Relaxed structures: Ca2Cu2PAs

A uniaxial stress strained Ca2Cu2PAs along [1-100]. Positive strain is tensile. The atoms and the rest of the lattice relaxed, so that the only stress is the imposed one.

Ca2Cu2PAs (P-6m2), relaxed in r2SCAN+SOC (our DFT code):
{"group": "P-6m2", "cell": {"a": 4.086, "c": 7.918}, "sites": [["As", "1d", "1/3", "2/3", 0.5], ["Ca", "2g", 0, 0, 0.2461], ["Cu", "1c", "1/3", "2/3", 0], ["Cu", "1f", "2/3", "1/3", 0.5], ["P", "1e", "2/3", "1/3", 0]]}

Ca2Cu2PAs (P-6m2), relaxed in HSE06 (our DFT code):
{"group": "P-6m2", "cell": {"a": 4.127, "c": 7.873}, "sites": [["As", "1d", "1/3", "2/3", 0.5], ["Ca", "2g", 0, 0, 0.246], ["Cu", "1c", "1/3", "2/3", 0], ["Cu", "1f", "2/3", "1/3", 0.5], ["P", "1e", "2/3", "1/3", 0]]}

Ca2Cu2PAs (P-6m2), relaxed in BLYP (SIESTA):
{"group": "P-6m2", "cell": {"a": 4.191, "c": 8.075}, "sites": [["As", "1d", "1/3", "2/3", 0.5], ["Ca", "2g", 0, 0, 0.2463], ["Cu", "1c", "1/3", "2/3", 0], ["Cu", "1f", "2/3", "1/3", 0.5], ["P", "1e", "2/3", "1/3", 0]]}

Ca2Cu2PAs (P-6m2), -1.6% uniaxial strain along [1-100], relaxed in r2SCAN (our DFT code):
{"group": "Amm2", "cell": {"a": 7.957, "b": 4.1, "c": 6.965}, "sites": [["As", "2b", 0.5, 0, 0.3323], ["Ca", "4c", 0.246, 0, 0.9997], ["Cu", "2a", 0, 0, 0.333], ["Cu", "2b", 0.5, 0, 0.6678], ["P", "2a", 0, 0, 0.6674]]}

Ca2Cu2PAs (P-6m2), -1.6% uniaxial strain along [1-100], relaxed in PBEsol (our DFT code):
{"group": "Amm2", "cell": {"a": 7.866, "b": 4.071, "c": 6.913}, "sites": [["As", "2b", 0.5, 0, 0.3323], ["Ca", "4c", 0.2456, 0, 0.9997], ["Cu", "2a", 0, 0, 0.3329], ["Cu", "2b", 0.5, 0, 0.6679], ["P", "2a", 0, 0, 0.6674]]}

Ca2Cu2PAs (P-6m2), -1.6% uniaxial strain along [1-100], relaxed in HSE06 (our DFT code):
{"group": "Amm2", "cell": {"a": 7.905, "b": 4.142, "c": 7.034}, "sites": [["As", "2b", 0.5, 0, 0.3319], ["Ca", "4c", 0.246, 0, 0.9997], ["Cu", "2a", 0, 0, 0.3335], ["Cu", "2b", 0.5, 0, 0.6673], ["P", "2a", 0, 0, 0.6679]]}

Ca2Cu2PAs (P-6m2), -0.8% uniaxial strain along [1-100], relaxed in r2SCAN (our DFT code):
{"group": "Amm2", "cell": {"a": 7.937, "b": 4.093, "c": 7.022}, "sites": [["As", "2b", 0.5, 0, 0.3328], ["Ca", "4c", 0.2461, 0, 0.9999], ["Cu", "2a", 0, 0, 0.3332], ["Cu", "2b", 0.5, 0, 0.6672], ["P", "2a", 0, 0, 0.6671]]}

Ca2Cu2PAs (P-6m2), -0.8% uniaxial strain along [1-100], relaxed in PBEsol (our DFT code):
{"group": "Amm2", "cell": {"a": 7.844, "b": 4.063, "c": 6.969}, "sites": [["As", "2b", 0.5, 0, 0.3328], ["Ca", "4c", 0.2457, 0, 0.9998], ["Cu", "2a", 0, 0, 0.3332], ["Cu", "2b", 0.5, 0, 0.6672], ["P", "2a", 0, 0, 0.667]]}

Ca2Cu2PAs (P-6m2), -0.8% uniaxial strain along [1-100], relaxed in HSE06 (our DFT code):
{"group": "Amm2", "cell": {"a": 7.888, "b": 4.135, "c": 7.092}, "sites": [["As", "2b", 0.5, 0, 0.3326], ["Ca", "4c", 0.246, 0, 0.9998], ["Cu", "2a", 0, 0, 0.3335], ["Cu", "2b", 0.5, 0, 0.6669], ["P", "2a", 0, 0, 0.6673]]}

Ca2Cu2PAs (P-6m2), +0.8% uniaxial strain along [1-100], relaxed in r2SCAN (our DFT code):
{"group": "Amm2", "cell": {"a": 7.901, "b": 4.08, "c": 7.135}, "sites": [["As", "2b", 0.5, 0, 0.6661], ["Ca", "4c", 0.2461, 0, 0.9998], ["Cu", "2a", 0, 0, 0.6667], ["Cu", "2b", 0.5, 0, 0.3337], ["P", "2a", 0, 0, 0.3337]]}

Ca2Cu2PAs (P-6m2), +0.8% uniaxial strain along [1-100], relaxed in PBEsol (our DFT code):
{"group": "Amm2", "cell": {"a": 7.805, "b": 4.049, "c": 7.082}, "sites": [["As", "2b", 0.5, 0, 0.6661], ["Ca", "4c", 0.2457, 0, 0.9998], ["Cu", "2a", 0, 0, 0.6666], ["Cu", "2b", 0.5, 0, 0.3338], ["P", "2a", 0, 0, 0.3337]]}

Ca2Cu2PAs (P-6m2), +0.8% uniaxial strain along [1-100], relaxed in HSE06 (our DFT code):
{"group": "Amm2", "cell": {"a": 7.857, "b": 4.12, "c": 7.206}, "sites": [["As", "2b", 0.5, 0, 0.6659], ["Ca", "4c", 0.246, 0, 0.9998], ["Cu", "2a", 0, 0, 0.6669], ["Cu", "2b", 0.5, 0, 0.3335], ["P", "2a", 0, 0, 0.334]]}

Ca2Cu2PAs (P-6m2), +1.6% uniaxial strain along [1-100], relaxed in r2SCAN (our DFT code):
{"group": "Amm2", "cell": {"a": 7.885, "b": 4.073, "c": 7.192}, "sites": [["As", "2b", 0.5, 0, 0.6655], ["Ca", "4c", 0.2462, 0, 0.9997], ["Cu", "2a", 0, 0, 0.6669], ["Cu", "2b", 0.5, 0, 0.334], ["P", "2a", 0, 0, 0.3342]]}

Ca2Cu2PAs (P-6m2), +1.6% uniaxial strain along [1-100], relaxed in PBEsol (our DFT code):
{"group": "Amm2", "cell": {"a": 7.787, "b": 4.042, "c": 7.138}, "sites": [["As", "2b", 0.5, 0, 0.6656], ["Ca", "4c", 0.2458, 0, 0.9997], ["Cu", "2a", 0, 0, 0.6667], ["Cu", "2b", 0.5, 0, 0.3342], ["P", "2a", 0, 0, 0.3342]]}

Ca2Cu2PAs (P-6m2), +1.6% uniaxial strain along [1-100], relaxed in BEEF-vdW (VASP):
{"group": "Amm2", "cell": {"a": 7.924, "b": 4.143, "c": 7.318}, "sites": [["As", "2b", 0.5, 0, 0.6651], ["Ca", "4c", 0.2455, 0, 0.9996], ["Cu", "2a", 0, 0, 0.6673], ["Cu", "2b", 0.5, 0, 0.3336], ["P", "2a", 0, 0, 0.3347]]}

Ca2Cu2PAs (P-6m2), +1.6% uniaxial strain along [1-100], relaxed in r2SCAN+SOC (our DFT code):
{"group": "Amm2", "cell": {"a": 7.885, "b": 4.073, "c": 7.191}, "sites": [["As", "2b", 0.5, 0, 0.6655], ["Ca", "4c", 0.2462, 0, 0.9997], ["Cu", "2a", 0, 0, 0.6669], ["Cu", "2b", 0.5, 0, 0.334], ["P", "2a", 0, 0, 0.3342]]}

Ca2Cu2PAs (P-6m2), +1.6% uniaxial strain along [1-100], relaxed in HSE06 (our DFT code):
{"group": "Amm2", "cell": {"a": 7.843, "b": 4.113, "c": 7.263}, "sites": [["As", "2b", 0.5, 0, 0.6651], ["Ca", "4c", 0.246, 0, 0.9997], ["Cu", "2a", 0, 0, 0.6673], ["Cu", "2b", 0.5, 0, 0.3335], ["P", "2a", 0, 0, 0.3346]]}

Ca2Cu2PAs (P-6m2), +1.6% uniaxial strain along [1-100], relaxed in BLYP (SIESTA):
{"group": "Amm2", "cell": {"a": 8.05, "b": 4.173, "c": 7.375}, "sites": [["As", "2b", 0.5, 0, 0.6645], ["Ca", "4c", 0.2464, 0, 0.9994], ["Cu", "2a", 0, 0, 0.6682], ["Cu", "2b", 0.5, 0, 0.3332], ["P", "2a", 0, 0, 0.3353]]}

Ca2Cu2PAs (P-6m2), +1.6% uniaxial strain along [1-100], other dimensions held, relaxed in r2SCAN (our DFT code):
{"group": "Amm2", "cell": {"a": 7.918, "b": 4.087, "c": 7.192}, "sites": [["As", "2b", 0.5, 0, 0.6657], ["Ca", "4c", 0.2462, 0, 0.9997], ["Cu", "2a", 0, 0, 0.6669], ["Cu", "2b", 0.5, 0, 0.3339], ["P", "2a", 0, 0, 0.3341]]}

Ca2Cu2PAs (P-6m2), +1.6% uniaxial strain along [1-100], other dimensions held, relaxed in PBEsol (our DFT code):
{"group": "Amm2", "cell": {"a": 7.824, "b": 4.056, "c": 7.138}, "sites": [["As", "2b", 0.5, 0, 0.6657], ["Ca", "4c", 0.2458, 0, 0.9997], ["Cu", "2a", 0, 0, 0.6667], ["Cu", "2b", 0.5, 0, 0.334], ["P", "2a", 0, 0, 0.334]]}

Ca2Cu2PAs (P-6m2), +1.6% uniaxial strain along [1-100], other dimensions held, relaxed in HSE06 (our DFT code):
{"group": "Amm2", "cell": {"a": 7.874, "b": 4.127, "c": 7.263}, "sites": [["As", "2b", 0.5, 0, 0.6654], ["Ca", "4c", 0.246, 0, 0.9997], ["Cu", "2a", 0, 0, 0.6673], ["Cu", "2b", 0.5, 0, 0.3335], ["P", "2a", 0, 0, 0.3344]]}
